Tetragonal YLuZr6Cu4 from first principles

This crystal was built from ScZr3Cu2 (P4mm) by replacing 50% of the Sc by Y in an ordered pattern, then replacing Sc by Lu.

We optimised the atoms and lattice with plane-wave r2SCAN in our DFT code, keeping the symmetry. For comparison we relaxed it with the hybrid HSE06 (our DFT code) and PBEsol (our DFT code).

Computing times, on virtual CPUs of a shared AMD EPYC server
Method | k-points | One run
r2SCAN (our DFT code) | 7×7×7 | 2.6 min on 1 CPU
r2SCAN (VASP) | 7×7×7 | not given
PBEsol (our DFT code) | 7×7×7 | 89 s on 1 CPU
r2SCAN-L (VASP) | 7×7×7 | not given
HSE06 (our DFT code) | 7×7×7 | 75 s on 16 CPUs
HSEsol (our DFT code) | 7×7×7 | 82 s on 16 CPUs
One run is the wall time to compute the 12-atom cell from scratch, at fixed geometry with those k-points, plus any analysis of its bands, orbitals and charges, which differs between methods.

HSE06 tends to make a metal's bands too wide and its moments too large, so a GGA is often nearer to measurement. The density of states is a broadened average over interpolated bands, and can be 20% or more from the value at the Fermi level itself.

data_YLuZr6Cu4
_symmetry_space_group_name_H-M 'I4mm'
_symmetry_Int_Tables_number 107
_cell_length_a 4.599
_cell_length_b 4.599
_cell_length_c 22.892
_cell_angle_alpha 90
_cell_angle_beta 90
_cell_angle_gamma 90
loop_
_atom_site_label
_atom_site_fract_x
_atom_site_fract_y
_atom_site_fract_z
Y1 0 0 0.0011
Lu1 0 0 0.5007
Cu1 0 0 0.3211
Cu2 0 0 0.8212
Cu3 0 0.5 0.0865
Zr1 0 0 0.1566
Zr2 0 0 0.656
Zr3 0 0.5 0.2477
Zr4 0 0.5 0.3961

At 0 K, the machine-learned potential MACE-MPA-0 finds no imaginary vibration in a supercell of 48 atoms.

Formation energy (eV/atom): r2SCAN gives −0.102, HSE06 gives −0.086, PBEsol gives −0.109
Volume per atom (Å³): r2SCAN gives 20.18, HSE06 gives 20.45, PBEsol gives 19.49
Bulk modulus (GPa): PBEsol gives 100
Density of states within 0.4 eV of E_F (states/eV per atom): r2SCAN gives 0.86, HSE06 gives 0.68, PBEsol gives 0.85
Shear modulus (GPa): PBEsol gives 44
Debye temperature from elasticity (K): PBEsol gives 298

It has no band gap in r2SCAN. It has none in HSE06 or HSEsol either.